Relaxed structures: LaLuAl2O6

In LaLuAl2O6, every La atom was replaced by Sc or Y. Each began in the structure of LaLuAl2O6, and the atoms and the lattice relaxed within its symmetry.

LaLuAl2O6 (I-42m), unstable to distortion according to a learned potential, relaxed in PBE (Quantum ESPRESSO):
{"group": "I-42m", "cell": {"a": 5.288, "c": 7.544}, "sites": [["Al", "4d", 0, 0.5, 0.25], ["La", "2b", 0, 0, 0.5], ["Lu", "2a", 0, 0, 0], ["O", "4c", 0, 0.5, 0], ["O", "8i", 0.1931, 0.1931, 0.7678]]}

ScLuAl2O6 (I-42m), unstable to distortion according to a learned potential, relaxed in PBE (Quantum ESPRESSO):
{"group": "I-42m", "cell": {"a": 5.176, "c": 7.266}, "sites": [["Al", "4d", 0, 0.5, 0.25], ["Lu", "2a", 0, 0, 0], ["O", "4c", 0, 0.5, 0], ["O", "8i", 0.1769, 0.1769, 0.7424], ["Sc", "2b", 0, 0, 0.5]]}

YLuAl2O6 (I-42m), unstable to distortion according to a learned potential, relaxed in PBE (Quantum ESPRESSO):
{"group": "I-42m", "cell": {"a": 5.218, "c": 7.406}, "sites": [["Al", "4d", 0, 0.5, 0.25], ["Lu", "2a", 0, 0, 0], ["O", "4c", 0, 0.5, 0], ["O", "8i", 0.1855, 0.1855, 0.7563], ["Y", "2b", 0, 0, 0.5]]}

YLuAl2O6 (I-42m), held on the lattice of LaLuAl2O6, relaxed in PBE (Quantum ESPRESSO):
{"group": "I-42m", "cell": {"a": 5.288, "c": 7.544}, "sites": [["Al", "4d", 0, 0.5, 0.25], ["Lu", "2a", 0, 0, 0], ["O", "4c", 0, 0.5, 0], ["O", "8i", 0.1842, 0.1842, 0.7563], ["Y", "2b", 0, 0, 0.5]]}
